Relaxed structures: MnWO4

Biaxial strain was applied to MnWO4 in the (100) plane. Positive strain is tensile. The atoms and the rest of the lattice relaxed, so that the only stress is the imposed one.

MnWO4 (P2/c), spin-polarized, relaxed in PBEsol (GPAW):
{"group": "P2/c", "cell": {"a": 4.747, "b": 5.721, "c": 4.977, "beta": 91.15}, "sites": [["Mn", "2f", 0.5, 0.3227, 0.25], ["O", "4g", 0.2146, 0.1057, 0.4382], ["O", "4g", 0.2565, 0.3753, 0.8986], ["W", "2e", 0, 0.1782, 0.75]]}

MnWO4 (P2/c), +1.5% biaxial strain in the (100) plane, spin-polarized, relaxed in PBEsol (GPAW):
{"group": "P2/c", "cell": {"a": 4.675, "b": 5.808, "c": 5.051, "beta": 91.2}, "sites": [["Mn", "2f", 0.5, 0.3255, 0.25], ["O", "4g", 0.2158, 0.1063, 0.4394], ["O", "4g", 0.2572, 0.3712, 0.8974], ["W", "2e", 0, 0.1745, 0.75]]}

MnWO4 (P2/c), +3% biaxial strain in the (100) plane, spin-polarized, relaxed in PBEsol (GPAW):
{"group": "P2/c", "cell": {"a": 4.606, "b": 5.893, "c": 5.126, "beta": 91.28}, "sites": [["Mn", "2f", 0.5, 0.3277, 0.25], ["O", "4g", 0.2168, 0.107, 0.4406], ["O", "4g", 0.258, 0.3672, 0.8963], ["W", "2e", 0, 0.1711, 0.75]]}

MnWO4 (P2/c), +4.5% biaxial strain in the (100) plane, spin-polarized, relaxed in PBEsol (GPAW):
{"group": "P2/c", "cell": {"a": 4.543, "b": 5.979, "c": 5.2, "beta": 91.38}, "sites": [["Mn", "2f", 0.5, 0.3288, 0.25], ["O", "4g", 0.2174, 0.1075, 0.4419], ["O", "4g", 0.2588, 0.3632, 0.8955], ["W", "2e", 0, 0.1683, 0.75]]}

MnWO4 (P2/c), +4.5% biaxial strain in the (100) plane, other dimensions held, spin-polarized, relaxed in PBEsol (GPAW):
{"group": "P2/c", "cell": {"a": 4.747, "b": 5.979, "c": 5.2, "beta": 91.19}, "sites": [["Mn", "2f", 0.5, 0.32, 0.25], ["O", "4g", 0.21, 0.1076, 0.4428], ["O", "4g", 0.2548, 0.3607, 0.8938], ["W", "2e", 0, 0.1713, 0.75]]}
